Relaxed structures: CaPbMo2O8

The amount of Cl in CaPbMo2O8 was varied, by putting it in place of one O atom (site 1 of 2) in cells of 48, 24 and 12 atoms. In each cell the atoms and the lattice relaxed.

Cl substituting for O (site 1 of 2) in CaPbMo2O8 (I-4), 3.12% Cl, spin-polarized, relaxed in r2SCAN:
48
Lattice="5.3874 5.3589 -0.0478 -5.415 5.3865 -0.0175 5.3677 -0.0859 11.8413" pbc="T T T"
Ca 2.706 8.033 -0.009
O 1.285 0.852 0.923
O -1.273 4.564 0.868
O 4.153 4.574 0.893
O 1.235 6.219 0.869
O -1.317 7.38 1.792
O 1.282 8.812 1.846
O 1.314 3.409 1.884
O 4.09 7.327 1.88
Pb -2.629 5.503 2.752
Mo -0.02 8.075 2.817
Mo 0.028 2.691 2.889
Pb 2.706 5.413 3.012
O 0.616 6.735 3.779
O 0.735 1.418 3.902
O 4.651 3.932 3.862
O -0.66 3.994 3.862
O 3.496 1.429 4.961
O 1.85 3.931 4.992
O 3.551 6.497 5.034
Cl 1.958 9.267 4.953
Ca -0.146 5.292 5.844
Mo 2.644 2.648 5.92
Ca 5.303 5.332 5.934
Mo 2.876 7.569 6.36
O 1.382 1.812 6.849
O 3.88 3.486 6.909
O 1.22 7.05 6.861
O 4.087 8.768 6.912
O 3.744 6.187 7.735
O 3.893 0.638 7.87
O 6.718 4.575 7.932
O 1.305 4.574 7.965
Pb 5.309 2.585 8.811
Mo 2.595 5.324 8.893
Mo 8.046 5.28 8.879
Pb 5.413 8.016 8.903
O 3.401 4.08 9.843
O 3.393 9.382 9.839
O 1.893 6.599 9.889
O 7.375 6.595 9.872
O 6.192 4.054 10.828
O 4.528 6.546 10.791
O 4.563 1.184 10.883
O 0.81 4.063 10.862
Ca 8.049 2.673 11.809
Mo -0.03 5.321 11.815
Mo 5.359 5.309 11.763

Cl substituting for O (site 1 of 2) in CaPbMo2O8 (I-4), 3.12% Cl, spin-polarized, relaxed in PBEsol:
48
Lattice="5.3665 5.3325 -0.0476 -5.3897 5.3556 -0.0149 5.3418 -0.0807 11.7533" pbc="T T T"
Ca 2.7 7.997 -0.014
O 1.277 0.864 0.928
O -1.259 4.53 0.873
O 4.135 4.543 0.895
O 1.239 6.198 0.872
O -1.308 7.335 1.77
O 1.292 8.776 1.827
O 1.32 3.405 1.868
O 4.077 7.279 1.852
Pb -2.614 5.467 2.748
Mo -0.01 8.03 2.796
Mo 0.032 2.673 2.865
Pb 2.692 5.376 2.973
O 4.628 3.912 3.843
O -0.67 3.968 3.84
O 0.618 6.682 3.755
O 0.741 1.4 3.881
O 3.484 1.411 4.926
O 1.835 3.912 4.942
Cl 1.941 9.195 4.905
O 3.549 6.467 4.99
Ca -0.144 5.268 5.799
Mo 2.629 2.635 5.881
Ca 5.283 5.303 5.885
Mo 2.868 7.524 6.318
O 1.36 1.803 6.809
O 1.205 7.014 6.799
O 3.858 3.486 6.869
O 4.062 8.747 6.863
O 3.726 6.176 7.686
O 3.873 0.656 7.805
O 6.687 4.547 7.859
O 1.299 4.557 7.901
Pb 5.289 2.575 8.751
Mo 2.589 5.294 8.845
Mo 8.009 5.259 8.812
Pb 5.386 7.982 8.835
O 3.399 4.045 9.794
O 1.875 6.573 9.835
O 7.325 6.571 9.806
O 3.389 9.336 9.779
O 6.179 4.034 10.739
O 4.498 6.516 10.697
O 4.528 1.19 10.792
O 0.818 4.05 10.774
Mo 5.358 -0.056 11.745
Ca 8.015 2.664 11.721
Mo 5.339 5.287 11.675

Cl substituting for O (site 1 of 2) in CaPbMo2O8 (I-4), 6.25% Cl, spin-polarized, relaxed in r2SCAN:
24
Lattice="-2.6807 2.7968 -5.9829 2.7971 -2.635 -5.9617 -5.4393 -5.3931 0.1259" pbc="T T T"
O -1.312 -0.764 -10.957
O -3.871 -4.468 -10.852
Mo 0.041 -2.535 -8.984
O -0.686 -1.31 -7.95
O -4.6 -3.841 -7.916
O -1.782 -3.815 -6.871
O -3.447 -1.339 -6.879
Cl -3.364 -6.759 -6.797
O -1.755 1.282 -6.843
Ca -0.073 -5.359 -5.894
Mo -2.662 -2.594 -5.921
Ca 0.002 0.105 -5.892
Mo -2.478 2.346 -5.536
O -3.942 -3.424 -4.99
O -1.453 -1.733 -4.937
O -1.59 0.987 -4.153
O -1.425 -4.639 -3.973
O -4.066 -0.618 -3.977
O -4.044 -6.044 -3.8
Pb -5.277 -2.482 -3.033
Mo -2.662 -5.345 -2.901
Pb 0.023 -2.611 -2.893
O -2.033 -1.198 -2.1
O -3.299 -4.021 -1.918

Cl substituting for O (site 1 of 2) in CaPbMo2O8 (I-4), 6.25% Cl, spin-polarized, relaxed in PBEsol:
24
Lattice="-2.6623 2.7676 -5.9308 2.7844 -2.6159 -5.9166 -5.4266 -5.3635 0.1234" pbc="T T T"
O -1.313 -0.764 -10.877
O -3.875 -4.418 -10.768
Mo 0.055 -2.536 -8.895
O -0.689 -1.312 -7.863
O -4.573 -3.834 -7.841
Cl -3.374 -6.755 -6.776
O -1.776 -3.806 -6.818
O -3.446 -1.328 -6.833
O -1.728 1.272 -6.793
Ca -0.063 -5.316 -5.861
Mo -2.657 -2.58 -5.869
Ca 0.012 0.1 -5.853
Mo -2.454 2.317 -5.479
O -3.936 -3.411 -4.942
O -1.452 -1.711 -4.884
O -1.577 0.991 -4.113
O -1.414 -4.587 -3.946
O -4.043 -0.618 -3.947
O -4.024 -6.019 -3.799
Pb -5.266 -2.47 -2.987
Mo -2.655 -5.314 -2.888
Pb 0.022 -2.612 -2.883
O -2.024 -1.236 -2.059
O -3.316 -3.998 -1.905

Cl substituting for O (site 1 of 2) in CaPbMo2O8 (I-4), 12.5% Cl, spin-polarized, relaxed in r2SCAN:
12
Lattice="-5.4765 0.0516 0.0721 0.0509 -5.5164 0.1834 2.6317 2.5296 6.0998" pbc="T T T"
Ca -2.984 -2.936 0.25
Mo -5.28 -0.46 0.496
O -1.439 -0.947 1.026
O -4.039 -4.711 1.379
O -4.469 -1.876 1.861
O -1.535 -3.487 2.319
Pb -2.732 0.118 2.973
Mo -0.078 -2.752 3.052
O 0.727 1.555 3.763
O -0.616 -1.478 4.122
O -1.767 1.211 5.305
Cl 2.052 -1.594 5.43

Cl substituting for O (site 1 of 2) in CaPbMo2O8 (I-4), 12.5% Cl, spin-polarized, relaxed in PBEsol:
12
Lattice="-5.5011 -0.0009 0.0929 -0.0016 -5.425 0.1813 2.6427 2.5107 5.9627" pbc="T T T"
Ca -2.991 -2.862 0.244
Mo 0.189 -0.461 0.453
O -1.451 -0.952 0.962
O -4.151 -4.609 1.353
O -4.487 -1.843 1.883
O -1.516 -3.463 2.211
Mo -0.088 -2.736 2.997
Pb -2.704 0.113 3.036
O 0.719 1.454 3.738
O -0.715 -1.476 4.051
Cl 1.967 -1.583 5.216
O -1.825 1.13 5.178
